Relaxed structures: RhAl2

In RhAl2, every Rh atom was replaced by Co, Ni or Cu. Each began in the structure of RhAl2, and the atoms and the lattice relaxed within its symmetry.

RhAl2 (Cmcm), relaxed in r2SCAN (our DFT code):
{"group": "Cmcm", "cell": {"a": 3.605, "b": 11.95, "c": 3.896}, "sites": [["Al", "4c", 0, 0.2499, 0.25], ["Al", "4c", 0, 0.4273, 0.75], ["Rh", "4c", 0, 0.0954, 0.75]]}

RhAl2 (Cmcm), relaxed in PBEsol (our DFT code):
{"group": "Cmcm", "cell": {"a": 3.605, "b": 11.928, "c": 3.888}, "sites": [["Al", "4c", 0, 0.2498, 0.25], ["Al", "4c", 0, 0.4277, 0.75], ["Rh", "4c", 0, 0.0953, 0.75]]}

RhAl2 (Cmcm), relaxed in BEEF-vdW (VASP):
{"group": "Cmcm", "cell": {"a": 3.645, "b": 12.097, "c": 3.914}, "sites": [["Al", "4c", 0, 0.2495, 0.25], ["Al", "4c", 0, 0.4271, 0.75], ["Rh", "4c", 0, 0.0958, 0.75]]}

RhAl2 (Cmcm), relaxed in LDA (VASP):
{"group": "Cmcm", "cell": {"a": 3.584, "b": 11.845, "c": 3.864}, "sites": [["Al", "4c", 0, 0.2498, 0.25], ["Al", "4c", 0, 0.4279, 0.75], ["Rh", "4c", 0, 0.0952, 0.75]]}

RhAl2 (Cmcm), relaxed in r2SCAN+SOC (our DFT code):
{"group": "Cmcm", "cell": {"a": 3.607, "b": 11.954, "c": 3.897}, "sites": [["Al", "4c", 0, 0.2499, 0.25], ["Al", "4c", 0, 0.4273, 0.75], ["Rh", "4c", 0, 0.0954, 0.75]]}

RhAl2 (Cmcm), relaxed in HSE12s (our DFT code):
{"group": "Cmcm", "cell": {"a": 3.584, "b": 11.942, "c": 3.884}, "sites": [["Al", "4c", 0, 0.2505, 0.25], ["Al", "4c", 0, 0.4282, 0.75], ["Rh", "4c", 0, 0.096, 0.75]]}

RhAl2 (Cmcm), relaxed in HSE06 (our DFT code):
{"group": "Cmcm", "cell": {"a": 3.599, "b": 11.953, "c": 3.891}, "sites": [["Al", "4c", 0, 0.2503, 0.25], ["Al", "4c", 0, 0.4282, 0.75], ["Rh", "4c", 0, 0.096, 0.75]]}

CoAl2 (Cmcm), relaxed in r2SCAN (our DFT code):
{"group": "Cmcm", "cell": {"a": 3.376, "b": 11.598, "c": 3.869}, "sites": [["Al", "4c", 0, 0.2539, 0.25], ["Al", "4c", 0, 0.4289, 0.75], ["Co", "4c", 0, 0.0929, 0.75]]}

CoAl2 (Cmcm), relaxed in BEEF-vdW (VASP):
{"group": "Cmcm", "cell": {"a": 3.416, "b": 11.742, "c": 3.891}, "sites": [["Al", "4c", 0, 0.253, 0.25], ["Al", "4c", 0, 0.4287, 0.75], ["Co", "4c", 0, 0.0936, 0.75]]}

CoAl2 (Cmcm), relaxed in LDA (VASP):
{"group": "Cmcm", "cell": {"a": 3.321, "b": 11.562, "c": 3.855}, "sites": [["Al", "4c", 0, 0.254, 0.25], ["Al", "4c", 0, 0.4297, 0.75], ["Co", "4c", 0, 0.0936, 0.75]]}

CoAl2 (Cmcm), relaxed in r2SCAN+SOC (our DFT code):
{"group": "Cmcm", "cell": {"a": 3.375, "b": 11.607, "c": 3.872}, "sites": [["Al", "4c", 0, 0.2538, 0.25], ["Al", "4c", 0, 0.4289, 0.75], ["Co", "4c", 0, 0.0929, 0.75]]}

CoAl2 (Cmcm), relaxed in HSE12s (our DFT code):
{"group": "Cmcm", "cell": {"a": 3.341, "b": 11.584, "c": 3.863}, "sites": [["Al", "4c", 0, 0.2561, 0.25], ["Al", "4c", 0, 0.4298, 0.75], ["Co", "4c", 0, 0.0915, 0.75]]}

CoAl2 (Cmcm), relaxed in HSE06 (our DFT code):
{"group": "Cmcm", "cell": {"a": 3.383, "b": 11.577, "c": 3.851}, "sites": [["Al", "4c", 0, 0.255, 0.25], ["Al", "4c", 0, 0.4297, 0.75], ["Co", "4c", 0, 0.0929, 0.75]]}

NiAl2 (Cmcm), relaxed in r2SCAN (our DFT code):
{"group": "Cmcm", "cell": {"a": 3.512, "b": 11.53, "c": 3.874}, "sites": [["Al", "4c", 0, 0.253, 0.25], ["Al", "4c", 0, 0.4265, 0.75], ["Ni", "4c", 0, 0.0939, 0.75]]}

NiAl2 (Cmcm), relaxed in BEEF-vdW (VASP):
{"group": "Cmcm", "cell": {"a": 3.572, "b": 11.666, "c": 3.893}, "sites": [["Al", "4c", 0, 0.2524, 0.25], ["Al", "4c", 0, 0.426, 0.75], ["Ni", "4c", 0, 0.094, 0.75]]}

NiAl2 (Cmcm), relaxed in LDA (VASP):
{"group": "Cmcm", "cell": {"a": 3.426, "b": 11.533, "c": 3.882}, "sites": [["Al", "4c", 0, 0.2538, 0.25], ["Al", "4c", 0, 0.4276, 0.75], ["Ni", "4c", 0, 0.0942, 0.75]]}

NiAl2 (Cmcm), relaxed in r2SCAN+SOC (our DFT code):
{"group": "Cmcm", "cell": {"a": 3.515, "b": 11.535, "c": 3.874}, "sites": [["Al", "4c", 0, 0.253, 0.25], ["Al", "4c", 0, 0.4265, 0.75], ["Ni", "4c", 0, 0.0939, 0.75]]}

NiAl2 (Cmcm), relaxed in HSE12s (our DFT code):
{"group": "Cmcm", "cell": {"a": 3.375, "b": 11.827, "c": 3.941}, "sites": [["Al", "4c", 0, 0.2547, 0.25], ["Al", "4c", 0, 0.428, 0.75], ["Ni", "4c", 0, 0.096, 0.75]]}

NiAl2 (Cmcm), relaxed in HSE06 (our DFT code):
{"group": "Cmcm", "cell": {"a": 3.405, "b": 11.802, "c": 3.935}, "sites": [["Al", "4c", 0, 0.2539, 0.25], ["Al", "4c", 0, 0.4279, 0.75], ["Ni", "4c", 0, 0.0964, 0.75]]}

CuAl2 (Cmcm), relaxed in r2SCAN (our DFT code):
{"group": "Cmcm", "cell": {"a": 3.771, "b": 11.65, "c": 3.889}, "sites": [["Al", "4c", 0, 0.2522, 0.25], ["Al", "4c", 0, 0.4221, 0.75], ["Cu", "4c", 0, 0.0849, 0.75]]}

CuAl2 (Cmcm), relaxed in BEEF-vdW (VASP):
{"group": "Cmcm", "cell": {"a": 3.833, "b": 11.794, "c": 3.924}, "sites": [["Al", "4c", 0, 0.2515, 0.25], ["Al", "4c", 0, 0.4215, 0.75], ["Cu", "4c", 0, 0.0848, 0.75]]}

CuAl2 (Cmcm), relaxed in LDA (VASP):
{"group": "Cmcm", "cell": {"a": 3.737, "b": 11.563, "c": 3.866}, "sites": [["Al", "4c", 0, 0.2526, 0.25], ["Al", "4c", 0, 0.4227, 0.75], ["Cu", "4c", 0, 0.0843, 0.75]]}

CuAl2 (Cmcm), relaxed in r2SCAN+SOC (our DFT code):
{"group": "Cmcm", "cell": {"a": 3.772, "b": 11.651, "c": 3.891}, "sites": [["Al", "4c", 0, 0.2523, 0.25], ["Al", "4c", 0, 0.4222, 0.75], ["Cu", "4c", 0, 0.0849, 0.75]]}

CuAl2 (Cmcm), relaxed in HSE12s (our DFT code):
{"group": "Cmcm", "cell": {"a": 3.822, "b": 11.836, "c": 3.924}, "sites": [["Al", "4c", 0, 0.2518, 0.25], ["Al", "4c", 0, 0.4212, 0.75], ["Cu", "4c", 0, 0.0835, 0.75]]}

CuAl2 (Cmcm), relaxed in HSE06 (our DFT code):
{"group": "Cmcm", "cell": {"a": 3.807, "b": 11.823, "c": 3.919}, "sites": [["Al", "4c", 0, 0.252, 0.25], ["Al", "4c", 0, 0.4217, 0.75], ["Cu", "4c", 0, 0.084, 0.75]]}

CuAl2 (Cmcm), held on the lattice of RhAl2, relaxed in r2SCAN (our DFT code):
{"group": "Cmcm", "cell": {"a": 3.605, "b": 11.949, "c": 3.896}, "sites": [["Al", "4c", 0, 0.2541, 0.25], ["Al", "4c", 0, 0.4221, 0.75], ["Cu", "4c", 0, 0.0846, 0.75]]}

CuAl2 (Cmcm), held on the lattice of RhAl2, relaxed in PBEsol (our DFT code):
{"group": "Cmcm", "cell": {"a": 3.605, "b": 11.928, "c": 3.888}, "sites": [["Al", "4c", 0, 0.2545, 0.25], ["Al", "4c", 0, 0.4223, 0.75], ["Cu", "4c", 0, 0.084, 0.75]]}

CuAl2 (Cmcm), held on the lattice of RhAl2, relaxed in BEEF-vdW (VASP):
{"group": "Cmcm", "cell": {"a": 3.644, "b": 12.097, "c": 3.914}, "sites": [["Al", "4c", 0, 0.2534, 0.25], ["Al", "4c", 0, 0.4213, 0.75], ["Cu", "4c", 0, 0.0843, 0.75]]}

CuAl2 (Cmcm), held on the lattice of RhAl2, relaxed in LDA (VASP):
{"group": "Cmcm", "cell": {"a": 3.584, "b": 11.845, "c": 3.864}, "sites": [["Al", "4c", 0, 0.2548, 0.25], ["Al", "4c", 0, 0.4225, 0.75], ["Cu", "4c", 0, 0.0837, 0.75]]}

CuAl2 (Cmcm), held on the lattice of RhAl2, relaxed in r2SCAN+SOC (our DFT code):
{"group": "Cmcm", "cell": {"a": 3.607, "b": 11.954, "c": 3.897}, "sites": [["Al", "4c", 0, 0.2541, 0.25], ["Al", "4c", 0, 0.4221, 0.75], ["Cu", "4c", 0, 0.0846, 0.75]]}

CuAl2 (Cmcm), held on the lattice of RhAl2, relaxed in HSE12s (our DFT code):
{"group": "Cmcm", "cell": {"a": 3.584, "b": 11.942, "c": 3.884}, "sites": [["Al", "4c", 0, 0.2539, 0.25], ["Al", "4c", 0, 0.421, 0.75], ["Cu", "4c", 0, 0.0832, 0.75]]}

CuAl2 (Cmcm), held on the lattice of RhAl2, relaxed in HSE06 (our DFT code):
{"group": "Cmcm", "cell": {"a": 3.599, "b": 11.953, "c": 3.89}, "sites": [["Al", "4c", 0, 0.2539, 0.25], ["Al", "4c", 0, 0.4214, 0.75], ["Cu", "4c", 0, 0.0837, 0.75]]}
